Relaxed structures: Zn4P6N12O

In Zn4P6N12O, one P atom in 12 was replaced by Ge, As or Sb. All runs used one cell of 46 atoms, in which the atoms and the lattice relaxed.

Zn4P6N12O (I-43m), relaxed in HSE06:
{"group": "I-43m", "cell": {"a": 8.031}, "sites": [["N", "24g", 0.0975, 0.3625, 0.6375], ["O", "2a", 0, 0, 0], ["P", "12d", 0, 0.25, 0.5], ["Zn", "8c", 0.1488, 0.1488, 0.1488]]}

Ge substituting for P in Zn4P6N12O (I-43m), 1 in 12, spin-polarized, relaxed in r2SCAN:
{"group": "P-4", "cell": {"a": 8.076, "c": 8.042}, "sites": [["Ge", "1d", 0.5, 0.5, 0.5], ["N", "4h", 0.0943, 0.1387, 0.6133], ["N", "4h", 0.1012, 0.8664, 0.8864], ["N", "4h", 0.1272, 0.3637, 0.8554], ["N", "4h", 0.1386, 0.6358, 0.654], ["N", "4h", 0.3534, 0.3888, 0.6268], ["N", "4h", 0.3589, 0.5952, 0.8902], ["O", "2g", 0, 0.5, 0.2529], ["P", "1a", 0, 0, 0], ["P", "1b", 0, 0, 0.5], ["P", "1c", 0.5, 0.5, 0], ["P", "4h", 0.0039, 0.7501, 0.7523], ["P", "4h", 0.2447, 0.4945, 0.7551], ["Zn", "4h", 0.1452, 0.6516, 0.3991], ["Zn", "4h", 0.1497, 0.3532, 0.1058]]}

Ge substituting for P in Zn4P6N12O (I-43m), 1 in 12, spin-polarized, relaxed in PBEsol:
{"group": "P-4", "cell": {"a": 8.075, "c": 8.036}, "sites": [["Ge", "1d", 0.5, 0.5, 0.5], ["N", "4h", 0.0961, 0.1382, 0.6137], ["N", "4h", 0.1028, 0.8668, 0.886], ["N", "4h", 0.1268, 0.3642, 0.8571], ["N", "4h", 0.1381, 0.6355, 0.6522], ["N", "4h", 0.3536, 0.3871, 0.6272], ["N", "4h", 0.3591, 0.5972, 0.8899], ["O", "2g", 0, 0.5, 0.2529], ["P", "1a", 0, 0, 0], ["P", "1b", 0, 0, 0.5], ["P", "1c", 0.5, 0.5, 0], ["P", "4h", 0.0037, 0.7501, 0.7523], ["P", "4h", 0.2448, 0.4946, 0.755], ["Zn", "4h", 0.1449, 0.6513, 0.3988], ["Zn", "4h", 0.1495, 0.3534, 0.1061]]}

Ge substituting for P in Zn4P6N12O (I-43m), 1 in 12, spin-polarized, relaxed in HSE06:
{"group": "P-4", "cell": {"a": 8.082, "c": 8.057}, "sites": [["Ge", "1d", 0.5, 0.5, 0.5], ["N", "4h", 0.0933, 0.1388, 0.6131], ["N", "4h", 0.1001, 0.8664, 0.8865], ["N", "4h", 0.1273, 0.3634, 0.8544], ["N", "4h", 0.1389, 0.6361, 0.6551], ["N", "4h", 0.3531, 0.39, 0.6269], ["N", "4h", 0.3588, 0.5939, 0.8904], ["O", "2g", 0, 0.5, 0.2529], ["P", "1a", 0, 0, 0], ["P", "1b", 0, 0, 0.5], ["P", "1c", 0.5, 0.5, 0], ["P", "4h", 0.0039, 0.7502, 0.7524], ["P", "4h", 0.2443, 0.4947, 0.7555], ["Zn", "4h", 0.1453, 0.6519, 0.3995], ["Zn", "4h", 0.1498, 0.3525, 0.105]]}

As substituting for P in Zn4P6N12O (I-43m), 1 in 12, relaxed in r2SCAN:
{"group": "P-4", "cell": {"a": 8.069, "c": 8.027}, "sites": [["As", "1d", 0.5, 0.5, 0.5], ["N", "4h", 0.096, 0.1382, 0.6126], ["N", "4h", 0.0999, 0.8648, 0.8869], ["N", "4h", 0.1316, 0.3628, 0.8526], ["N", "4h", 0.1378, 0.6368, 0.6533], ["N", "4h", 0.3536, 0.3921, 0.6205], ["N", "4h", 0.3605, 0.5966, 0.8889], ["O", "2g", 0, 0.5, 0.2518], ["P", "1a", 0, 0, 0], ["P", "1b", 0, 0, 0.5], ["P", "1c", 0.5, 0.5, 0], ["P", "4h", 0.002, 0.7506, 0.7513], ["P", "4h", 0.2456, 0.4976, 0.7542], ["Zn", "4h", 0.1434, 0.6516, 0.399], ["Zn", "4h", 0.1495, 0.3517, 0.1042]]}

As substituting for P in Zn4P6N12O (I-43m), 1 in 12, relaxed in PBEsol:
{"group": "P-4", "cell": {"a": 8.068, "c": 8.024}, "sites": [["As", "1d", 0.5, 0.5, 0.5], ["N", "4h", 0.0978, 0.1378, 0.613], ["N", "4h", 0.1015, 0.8651, 0.8866], ["N", "4h", 0.1312, 0.3633, 0.8543], ["N", "4h", 0.1374, 0.6366, 0.6515], ["N", "4h", 0.3537, 0.3903, 0.621], ["N", "4h", 0.3608, 0.5984, 0.8886], ["O", "2g", 0, 0.5, 0.2518], ["P", "1a", 0, 0, 0], ["P", "1b", 0, 0, 0.5], ["P", "1c", 0.5, 0.5, 0], ["P", "4h", 0.0019, 0.7506, 0.7513], ["P", "4h", 0.2455, 0.4977, 0.7542], ["Zn", "4h", 0.1431, 0.6513, 0.3987], ["Zn", "4h", 0.1493, 0.3518, 0.1045]]}

As substituting for P in Zn4P6N12O (I-43m), 1 in 12, relaxed in HSE06:
{"group": "P-4", "cell": {"a": 8.075, "c": 8.037}, "sites": [["As", "1d", 0.5, 0.5, 0.5], ["N", "4h", 0.0949, 0.1383, 0.6125], ["N", "4h", 0.0988, 0.8647, 0.887], ["N", "4h", 0.1317, 0.3627, 0.8515], ["N", "4h", 0.138, 0.6369, 0.6544], ["N", "4h", 0.3537, 0.3934, 0.6203], ["N", "4h", 0.3604, 0.5955, 0.889], ["O", "2g", 0, 0.5, 0.2519], ["P", "1a", 0, 0, 0], ["P", "1b", 0, 0, 0.5], ["P", "1c", 0.5, 0.5, 0], ["P", "4h", 0.002, 0.7506, 0.7514], ["P", "4h", 0.2456, 0.4975, 0.7542], ["Zn", "4h", 0.144, 0.6521, 0.3995], ["Zn", "4h", 0.15, 0.3512, 0.1036]]}

Sb substituting for P in Zn4P6N12O (I-43m), 1 in 12, relaxed in r2SCAN:
{"group": "P-4", "cell": {"a": 8.127, "c": 8.041}, "sites": [["N", "4h", 0.0916, 0.14, 0.6124], ["N", "4h", 0.1019, 0.8679, 0.8862], ["N", "4h", 0.1226, 0.3635, 0.8586], ["N", "4h", 0.1392, 0.6354, 0.6556], ["N", "4h", 0.3434, 0.3807, 0.6329], ["N", "4h", 0.3574, 0.5938, 0.8913], ["O", "2g", 0, 0.5, 0.255], ["P", "1a", 0, 0, 0], ["P", "1b", 0, 0, 0.5], ["P", "1c", 0.5, 0.5, 0], ["P", "4h", 0.0055, 0.751, 0.7532], ["P", "4h", 0.2398, 0.4933, 0.7602], ["Sb", "1d", 0.5, 0.5, 0.5], ["Zn", "4h", 0.137, 0.6569, 0.3995], ["Zn", "4h", 0.1509, 0.3517, 0.1074]]}

Sb substituting for P in Zn4P6N12O (I-43m), 1 in 12, relaxed in PBEsol:
{"group": "P-4", "cell": {"a": 8.126, "c": 8.034}, "sites": [["N", "4h", 0.0936, 0.1396, 0.6127], ["N", "4h", 0.1034, 0.8682, 0.8858], ["N", "4h", 0.1221, 0.3641, 0.8602], ["N", "4h", 0.1388, 0.6353, 0.6536], ["N", "4h", 0.3437, 0.379, 0.6336], ["N", "4h", 0.3578, 0.5958, 0.8909], ["O", "2g", 0, 0.5, 0.2548], ["P", "1a", 0, 0, 0], ["P", "1b", 0, 0, 0.5], ["P", "1c", 0.5, 0.5, 0], ["P", "4h", 0.0053, 0.751, 0.753], ["P", "4h", 0.2398, 0.4937, 0.7601], ["Sb", "1d", 0.5, 0.5, 0.5], ["Zn", "4h", 0.1367, 0.6564, 0.3992], ["Zn", "4h", 0.1508, 0.3517, 0.1077]]}

Sb substituting for P in Zn4P6N12O (I-43m), 1 in 12, relaxed in HSE06:
{"group": "P-4", "cell": {"a": 8.132, "c": 8.053}, "sites": [["N", "4h", 0.0906, 0.14, 0.6124], ["N", "4h", 0.1008, 0.8678, 0.8863], ["N", "4h", 0.1229, 0.3633, 0.8575], ["N", "4h", 0.1393, 0.6356, 0.6567], ["N", "4h", 0.3434, 0.3822, 0.6322], ["N", "4h", 0.3576, 0.5927, 0.8912], ["O", "2g", 0, 0.5, 0.2551], ["P", "1a", 0, 0, 0], ["P", "1b", 0, 0, 0.5], ["P", "1c", 0.5, 0.5, 0], ["P", "4h", 0.0054, 0.751, 0.7532], ["P", "4h", 0.2399, 0.4934, 0.7601], ["Sb", "1d", 0.5, 0.5, 0.5], ["Zn", "4h", 0.1377, 0.6572, 0.4], ["Zn", "4h", 0.1513, 0.3512, 0.1066]]}
